Relaxed structures: BaBi2HfO6

Shear strain was applied to BaBi2HfO6 between [0001] and [1-100]. The strain is the decrease of the right angle between them, in hundredths of a radian. Indices refer to the conventional cell of the ordered crystal (R3). Only the atoms relaxed in the strained cells.

BaBi2HfO6 (R3), relaxed in PBEsol (GPAW):
{"group": "R3", "cell": {"a": 6.039, "c": 15.29}, "sites": [["Ba", "3a", 0, 0, 0.9813], ["Bi", "3a", 0, 0, 0.2111], ["Bi", "3a", 0, 0, 0.7175], ["Hf", "3a", 0, 0, 0.5072], ["O", "9b", 0.0483, 0.3411, 0.1157], ["O", "9b", 0.104, 0.714, 0.2747]]}

BaBi2HfO6 (R3), +0.75% shear strain between [0001] and [1-100], relaxed in HSE06 (VASP):
10
Lattice="-5.1232 -1.7732 3.038 -5.1035 3.4887 0 -5.1232 -1.7732 -3.038" pbc="T T T"
O -8.42 0.289 -1.825
O -6.009 1.198 -0.931
O -6 -1.438 -0.59
Bi -12.152 -0.044 0.011
Hf -7.566 -0.024 0
Bi -4.425 -0.034 0.004
Ba -0.29 -0.009 0.001
O -8.425 -1.762 0.64
O -8.429 1.401 1.174
O -6.002 0.168 1.517

BaBi2HfO6 (R3), +0.75% shear strain between [0001] and [1-100], relaxed in PBEsol (GPAW):
10
Lattice="-5.1039 -1.7626 3.0198 -5.0843 3.4679 0 -5.1039 -1.7626 -3.0198" pbc="T T T"
O -8.419 0.182 -1.847
O -5.998 1.181 -0.978
O -5.992 -1.471 -0.547
Bi -12.065 -0.042 0.004
Hf -7.537 -0.028 -0.001
Bi -4.322 -0.024 0.004
Ba -0.286 -0.004 0.002
O -8.429 -1.731 0.732
O -8.427 1.461 1.106
O -5.989 0.224 1.525

BaBi2HfO6 (R3), +0.75% shear strain between [0001] and [1-100], relaxed in r2SCAN (VASP):
10
Lattice="-5.0974 -1.771 3.0342 -5.0778 3.4844 0 -5.0974 -1.771 -3.0342" pbc="T T T"
O -8.402 0.215 -1.831
O -5.986 1.187 -0.964
O -5.979 -1.461 -0.559
Bi -12.046 -0.042 0.008
Hf -7.534 -0.027 -0.001
Bi -4.333 -0.028 0.006
Ba -0.298 -0.006 0.002
O -8.41 -1.735 0.697
O -8.412 1.434 1.121
O -5.977 0.208 1.522

BaBi2HfO6 (R3), +1.5% shear strain between [0001] and [1-100], relaxed in HSE06 (VASP):
10
Lattice="-5.1297 -1.7925 3.038 -5.0904 3.4695 0 -5.1297 -1.7925 -3.038" pbc="T T T"
O -8.413 0.266 -1.828
O -6.013 1.178 -0.933
O -5.997 -1.461 -0.588
Bi -12.152 -0.09 0.02
Bi -4.424 -0.066 0.006
Hf -7.566 -0.05 0
Ba -0.291 -0.017 0.001
O -8.427 -1.789 0.638
O -8.434 1.376 1.17
O -6 0.144 1.514

BaBi2HfO6 (R3), +1.5% shear strain between [0001] and [1-100], relaxed in PBEsol (GPAW):
10
Lattice="-5.1104 -1.7818 3.0198 -5.0713 3.4487 0 -5.1104 -1.7818 -3.0198" pbc="T T T"
O -8.413 0.151 -1.851
O -6.002 1.162 -0.977
O -5.991 -1.496 -0.544
Bi -12.065 -0.084 0.009
Hf -7.537 -0.055 -0.003
Bi -4.322 -0.047 0.008
Ba -0.286 -0.009 0.003
O -8.433 -1.759 0.727
O -8.429 1.431 1.105
O -5.986 0.2 1.522

BaBi2HfO6 (R3), +1.5% shear strain between [0001] and [1-100], relaxed in r2SCAN (VASP):
10
Lattice="-5.1039 -1.7903 3.0342 -5.0647 3.4652 0 -5.1039 -1.7903 -3.0342" pbc="T T T"
O -8.395 0.186 -1.835
O -5.992 1.169 -0.965
O -5.977 -1.484 -0.557
Bi -12.046 -0.084 0.015
Hf -7.534 -0.054 -0.003
Bi -4.332 -0.056 0.011
Ba -0.298 -0.011 0.004
O -8.413 -1.763 0.692
O -8.416 1.406 1.118
O -5.974 0.183 1.519

BaBi2HfO6 (R3), +2.25% shear strain between [0001] and [1-100], relaxed in HSE06 (VASP):
10
Lattice="-5.1363 -1.8117 3.038 -5.0773 3.4502 0 -5.1363 -1.8117 -3.038" pbc="T T T"
O -8.409 0.234 -1.832
O -6.027 1.163 -0.941
O -5.994 -1.485 -0.586
Bi -12.144 -0.132 0.042
Hf -7.565 -0.072 -0.001
Bi -4.416 -0.11 0.018
Ba -0.288 -0.028 0.005
O -8.423 -1.816 0.641
O -8.451 1.361 1.143
O -6 0.12 1.51

BaBi2HfO6 (R3), +2.25% shear strain between [0001] and [1-100], relaxed in PBEsol (GPAW):
10
Lattice="-5.117 -1.8009 3.0198 -5.0582 3.4296 0 -5.117 -1.8009 -3.0198" pbc="T T T"
O -8.405 0.119 -1.855
O -6.006 1.142 -0.975
O -5.99 -1.521 -0.541
Bi -12.064 -0.127 0.011
Hf -7.536 -0.084 -0.004
Bi -4.322 -0.069 0.01
Ba -0.288 -0.013 0.003
O -8.439 -1.785 0.725
O -8.429 1.401 1.107
O -5.983 0.177 1.519

BaBi2HfO6 (R3), +2.25% shear strain between [0001] and [1-100], relaxed in r2SCAN (VASP):
10
Lattice="-5.1104 -1.8095 3.0342 -5.0517 3.4459 0 -5.1104 -1.8095 -3.0342" pbc="T T T"
O -8.388 0.16 -1.838
O -5.997 1.151 -0.963
O -5.975 -1.507 -0.555
Bi -12.046 -0.128 0.021
Hf -7.533 -0.081 -0.004
Bi -4.333 -0.083 0.015
Ba -0.298 -0.017 0.006
O -8.415 -1.791 0.686
O -8.419 1.376 1.117
O -5.971 0.158 1.516
